Relaxed structures: Mg2Hg2ZnTe5

The Zn and Hg atoms of Mg2Hg2ZnTe5 were arranged in different patterns on the sites that they share. All patterns used one cell of 20 atoms with 6 of these sites, and the atoms and the lattice relaxed.

Mg2Hg2ZnTe5 (R3m), R3m order with 25% unlike pairs, relaxed in r2SCAN (VASP):
{"group": "R3m", "cell": {"a": 4.563, "c": 55.573}, "sites": [["Hg", "3a", 0, 0, 0.4012], ["Hg", "3a", 0, 0, 0.5984], ["Mg", "3a", 0, 0, 0.8017], ["Mg", "3a", 0, 0, 0.999], ["Te", "3a", 0, 0, 0.0493], ["Te", "3a", 0, 0, 0.247], ["Te", "3a", 0, 0, 0.4523], ["Te", "3a", 0, 0, 0.6496], ["Te", "3a", 0, 0, 0.8522], ["Zn", "3a", 0, 0, 0.1994]]}

Mg2Hg2ZnTe5 (R3m), R3m order with 25% unlike pairs, relaxed in PBEsol (VASP):
{"group": "R3m", "cell": {"a": 4.536, "c": 55.182}, "sites": [["Hg", "3a", 0, 0, 0.4011], ["Hg", "3a", 0, 0, 0.5982], ["Mg", "3a", 0, 0, 0.8018], ["Mg", "3a", 0, 0, 0.999], ["Te", "3a", 0, 0, 0.0496], ["Te", "3a", 0, 0, 0.247], ["Te", "3a", 0, 0, 0.4521], ["Te", "3a", 0, 0, 0.6493], ["Te", "3a", 0, 0, 0.8526], ["Zn", "3a", 0, 0, 0.1994]]}

Mg2Hg2ZnTe5 (R3m), R3m order with 12% unlike pairs, relaxed in r2SCAN (VASP):
{"group": "R3m", "cell": {"a": 4.556, "c": 111.514}, "sites": [["Hg", "3a", 0, 0, 0.1985], ["Hg", "3a", 0, 0, 0.3008], ["Hg", "3a", 0, 0, 0.3996], ["Hg", "3a", 0, 0, 0.8997], ["Mg", "3a", 0, 0, 0.0018], ["Mg", "3a", 0, 0, 0.1006], ["Mg", "3a", 0, 0, 0.4982], ["Mg", "3a", 0, 0, 0.6007], ["Te", "3a", 0, 0, 0.0756], ["Te", "3a", 0, 0, 0.173], ["Te", "3a", 0, 0, 0.2754], ["Te", "3a", 0, 0, 0.3742], ["Te", "3a", 0, 0, 0.4731], ["Te", "3a", 0, 0, 0.5756], ["Te", "3a", 0, 0, 0.6767], ["Te", "3a", 0, 0, 0.7755], ["Te", "3a", 0, 0, 0.8744], ["Te", "3a", 0, 0, 0.9768], ["Zn", "3a", 0, 0, 0.7006], ["Zn", "3a", 0, 0, 0.7993]]}

Mg2Hg2ZnTe5 (R3m), R3m order with 12% unlike pairs, relaxed in PBEsol (VASP):
{"group": "R3m", "cell": {"a": 4.53, "c": 110.762}, "sites": [["Hg", "3a", 0, 0, 0.1986], ["Hg", "3a", 0, 0, 0.3009], ["Hg", "3a", 0, 0, 0.3995], ["Hg", "3a", 0, 0, 0.8996], ["Mg", "3a", 0, 0, 0.0018], ["Mg", "3a", 0, 0, 0.1005], ["Mg", "3a", 0, 0, 0.4982], ["Mg", "3a", 0, 0, 0.6006], ["Te", "3a", 0, 0, 0.0754], ["Te", "3a", 0, 0, 0.1732], ["Te", "3a", 0, 0, 0.2755], ["Te", "3a", 0, 0, 0.3742], ["Te", "3a", 0, 0, 0.473], ["Te", "3a", 0, 0, 0.5754], ["Te", "3a", 0, 0, 0.6769], ["Te", "3a", 0, 0, 0.7755], ["Te", "3a", 0, 0, 0.8743], ["Te", "3a", 0, 0, 0.9767], ["Zn", "3a", 0, 0, 0.7008], ["Zn", "3a", 0, 0, 0.7994]]}

Mg2Hg2ZnTe5 (R3m), R3m order with 0% unlike pairs, relaxed in r2SCAN (VASP):
{"group": "R3m", "cell": {"a": 4.558, "c": 55.757}, "sites": [["Hg", "3a", 0, 0, 0.1993], ["Hg", "3a", 0, 0, 0.6016], ["Mg", "3a", 0, 0, 0.0021], ["Mg", "3a", 0, 0, 0.7973], ["Te", "3a", 0, 0, 0.0524], ["Te", "3a", 0, 0, 0.2499], ["Te", "3a", 0, 0, 0.4475], ["Te", "3a", 0, 0, 0.6526], ["Te", "3a", 0, 0, 0.8474], ["Zn", "3a", 0, 0, 0.3998]]}

Mg2Hg2ZnTe5 (R3m), R3m order with 0% unlike pairs, relaxed in PBEsol (VASP):
{"group": "R3m", "cell": {"a": 4.531, "c": 55.384}, "sites": [["Hg", "3a", 0, 0, 0.1993], ["Hg", "3a", 0, 0, 0.6013], ["Mg", "3a", 0, 0, 0.0021], ["Mg", "3a", 0, 0, 0.7975], ["Te", "3a", 0, 0, 0.0526], ["Te", "3a", 0, 0, 0.2499], ["Te", "3a", 0, 0, 0.4475], ["Te", "3a", 0, 0, 0.6522], ["Te", "3a", 0, 0, 0.8478], ["Zn", "3a", 0, 0, 0.3998]]}
